Trigonal Mg3Cd5S7Se from first principles

This crystal was modelled from Mg3Zn5S7Se (P3m1; itself made from ZnS by substitution) by replacing Zn by Cd.

GPAW relaxed the cell in PBEsol, with GPAW's PBE PAW data sets, plane waves to 550 eV, Gaussian smearing of 0.1 eV. That geometry also served for the hybrid HSE06@PBE (GPAW). A copy was also relaxed with the machine-learned potential MACE-MPA-0.

Computing times, on virtual CPUs of a shared server
Method | k-points | One run
PBEsol (GPAW) | 7×7×1 | 3.5 min on 6 CPUs
HSE06@PBE (GPAW) | 4×4×1 | 3.2 min on 4 CPUs
MACE-MPA-0 | n/a | under 1 s on 1 CPU
One run is the wall time to compute the 16-atom cell from scratch, at fixed geometry with those k-points, plus any analysis of its bands, orbitals and charges, which differs between methods.

The formation energy's elemental references include the S8 molecule.

Trigonal, P3m1 (No. 156), with a = 4.103 Å, c = 26.584 Å
Mg 1c (2/3, 1/3, 0.1296), 1b (1/3, 2/3, 0.2481), 1b (1/3, 2/3, 0.7463)
S 1a (0, 0, 0.4669), 1c (2/3, 1/3, 0.2215), 1b (1/3, 2/3, 0.3402), 1b (1/3, 2/3, 0.1027), 1c (2/3, 1/3, 0.7201), 1b (1/3, 2/3, 0.8385), 1b (1/3, 2/3, 0.5932)
Cd 1a (0, 0, 0.3720), 1b (1/3, 2/3, 0.0080), 1a (0, 0, 0.8703), 1c (2/3, 1/3, 0.6252), 1b (1/3, 2/3, 0.4983)
Se 1a (0, 0, 0.9691)

Property | Method and value
Band gap (eV) | PBEsol gives 1.11, HSE06@PBE gives 2.08
Formation energy (eV/atom) | PBEsol gives −0.921, MACE-MPA-0 gives −0.927
Volume per atom (Å³) | PBEsol gives 24.22, MACE-MPA-0 gives 25.58
Bulk modulus (GPa) | MACE-MPA-0 gives 50

In PBEsol the gap is direct; the valence edge is mainly Se p; the conduction edge is mainly S s and Cd s.

At 0 K, MACE-MPA-0 finds no imaginary vibration in a supercell of 64 atoms.